Computed properties of MgAl2SiO6 (R-3)

This crystal was built from MgY2SiO6 (R-3; itself made from LaAlO3 by substitution) by replacing Y by Al.

VASP relaxed the cell in r2SCAN, with PBE PAW potentials (O, Mg, Al, Si), a 520 eV cutoff, Gaussian smearing of 0.02 eV. That geometry also served for the hybrid HSE06 (VASP). A copy was also relaxed with PBEsol (VASP).

Computing times, on virtual CPUs of a shared Intel Xeon server
Method | k-points | One run
r2SCAN (VASP) | 6×6×6 | not given
PBEsol (VASP) | 6×6×6 | not given
r2SCAN+rVV10 (VASP) | 6×6×6 | not given
TASK (GPAW) | 6×6×6 | 9.4 min on 2 CPUs
MN12-SX (VASP) | 3×3×3 | not given
HSE06 (VASP) | 3×3×3 | not given
RPA@r2SCAN (VASP) | n/a | not given
One run is the wall time to compute the 10-atom cell from scratch, at fixed geometry with those k-points, plus any analysis of its bands, orbitals and charges, which differs between methods. Semilocal runs correct the energies, forces and stresses of HSE06 (VASP) for a coarse k-mesh, and a single run's time leaves them out. The RPA's time for a cell covers about twenty starts of its program, on the primitive cell and several k-meshes, which count as one run.

The HSE06 k-mesh is coarse, which can put its gap about 0.05 eV off.

{"space_group": "R-3 (No. 148, hexagonal axes)", "abc_angstrom": [4.874, 4.874, 12.955], "angles": [90, 90, 120], "sites": [["O", "18f", 0.0405, 0.3818, 0.0805], ["Mg", "3a", 0, 0, 0], ["Si", "3b", 0, 0, 0.5], ["Al", "6c", 0, 0, 0.302]]}

Mg has 6 O at 2.05 Å; Al has 6 O at 1.83 to 2.02 Å; Si has 6 O at 1.80 Å.

At 0 K, PBEsol finds no imaginary vibration at the zone centre. The RPA's numerical error is about 5 meV per atom in a crystal with a clear gap and 15 in one without, or at times three times that, so it doesn't resolve smaller differences. In RPA@r2SCAN (VASP), at the r2SCAN geometry, this crystal's formation energy from the elements is −3.109 eV/atom.

Property | Method and value
Band gap (eV) | r2SCAN gives 6.68, HSE06 gives 7.71, PBEsol gives 5.59
Formation energy (eV/atom) | r2SCAN gives −3.082, PBEsol gives −2.906
Volume per atom (Å³) | r2SCAN gives 8.88, PBEsol gives 8.98
Mean static permittivity | PBEsol gives 9.7
Bulk modulus (GPa) | r2SCAN gives 213, PBEsol gives 199
Harmonic-mean electron mass (m_e) | r2SCAN gives 0.400, HSE06 gives 0.391, PBEsol gives 0.386

In r2SCAN the gap is indirect; the valence edge is mainly O p; the conduction edge is mainly O s and Al s.